Ta3Nb2MoC6 (P3m1)

This crystal was derived from Ta3Nb2CrC6 (P3m1; itself made from TaC by substitution) by replacing Cr by Mo.

r2SCAN: meta-GGA DFT (VASP), gave the structure
PET-OMat-S: machine-learned potential, relaxed for itself

Computing times, on virtual CPUs of a shared Intel Xeon server
Method | k-points | One run
r2SCAN (VASP) | 12×12×2 | not given
r2SCAN (GPAW) | 12×12×2 | 3.1 min on 8 CPUs
SCAN+rVV10 (VASP) | 12×12×2 | not given
rSCAN (VASP) | 12×12×2 | not given
PET-OMat-S | n/a | under 1 s on 1 CPU
One run is the wall time to compute the 12-atom cell from scratch, at fixed geometry with those k-points, plus any analysis of its bands, orbitals and charges, which differs between methods.

A machine-learned potential finds that this structure, once disturbed, distorts and gains at least 6 meV per atom. The formation energy's elemental references include diamond-cubic C. The density of states is a broadened average over interpolated bands, and can be 20% or more from the value at the Fermi level itself.

Property | r2SCAN | PET-OMat-S
Formation energy (eV/atom) | −0.577 | −0.474
Volume per atom (Å³) | 11.06 | 11.17
Bulk modulus (GPa) | n/a | 305
Density of states within 0.4 eV of E_F (states/eV per atom) | 0.38 | n/a

It has no band gap in r2SCAN, and the states at the Fermi level are mainly Ta d, Nb d and Mo d.

At 0 K, PET-OMat-S finds it unstable, with imaginary vibration in a supercell of 48 atoms (down to 167i cm⁻¹).

The crystal is trigonal (P3m1). Its primitive cell in fractional coordinates:
a, b, c = 3.152, 3.152, 15.425 Å; α, β, γ = 90°, 90°, 120°
C 0.6667 0.3333 0.085
C 0 0 0.2488
C 0.3333 0.6667 0.4141
C 0.6667 0.3333 0.5813
C 0 0 0.7505
C 0.3333 0.6667 0.9205
Mo 0.3333 0.6667 0.1668
Nb 0.3333 0.6667 0.6669
Nb 0.6667 0.3333 0.834
Ta 0 0 0.0026
Ta 0.6667 0.3333 0.3305
Ta 0 0 0.4991